CaMgMnO4 (Fmm2)

This crystal was built from CaCdMnO4 (I4mm; itself made from Ca2MnO4 by substitution) by replacing Cd by Mg.

How was it computed?
Structure relaxed by PBEsol in the program VASP. Also run on that structure: the hybrid PBE0 (VASP). Relaxed separately: the machine-learned potential SevenNet-l3i5.

Computing times, on virtual CPUs of a shared server
Method | k-points | One run
PBEsol (VASP) | 5×5×5 | 2.9 min on 4 CPUs
mBJ (VASP) | 5×5×5 | 14 min on 6 CPUs
PBE0 (VASP) | 3×3×3 | 20 min on 12 CPUs
SevenNet-l3i5 | n/a | under 1 s on 1 CPU
One run is the wall time to compute the 14-atom cell from scratch, at fixed geometry with those k-points, plus any analysis of its bands, orbitals and charges, which differs between methods.

To within 0.02 Å, the relaxed crystal has the higher symmetry I4mm. A machine-learned potential finds that this structure, once disturbed, distorts and gains at least 116 meV per atom. In a test of crystals so near a higher symmetry, about one in twenty had stopped over 1 meV per atom short of its minimum. The formation energy's elemental references include antiferromagnetic fcc Mn. Bulk CaMgMnO4 was computed with one antiparallel order, which can lower its symmetry. At its relaxed geometry under PBEsol, the parallel order ends about 145 meV per magnetic atom higher, and no other order was tried.

Where are the atoms?
{"space_group": "Fmm2 (No. 42)", "abc_angstrom": [5.138, 5.138, 11.329], "angles": [90, 90, 90], "sites": [["O", "4a", 0, 0, 0.1739], ["O", "4a", 0, 0, 0.8362], ["O", "8b", 0.25, 0.25, 0.4962], ["Ca", "4a", 0, 0, 0.6465], ["Mn", "4a", 0, 0, 0.9995], ["Mg", "4a", 0, 0, 0.3516]]}

What does the calculation predict?
Property | Method and value
Band gap (eV) | PBEsol gives 0.75, PBE0 gives 3.19
Formation energy (eV/atom) | PBEsol gives −2.333
Volume per atom (Å³) | PBEsol gives 10.68, SevenNet-l3i5 gives 11.36

In PBEsol the valence edge is mainly O p and Mn d; the conduction edge is mainly Mn d. In GPAW, PBEsol gives a band gap of 0.84 eV.

What is known of its stability?
At 0 K, SevenNet-l3i5 finds it unstable, with imaginary vibration at the zone centre (down to 252i cm⁻¹).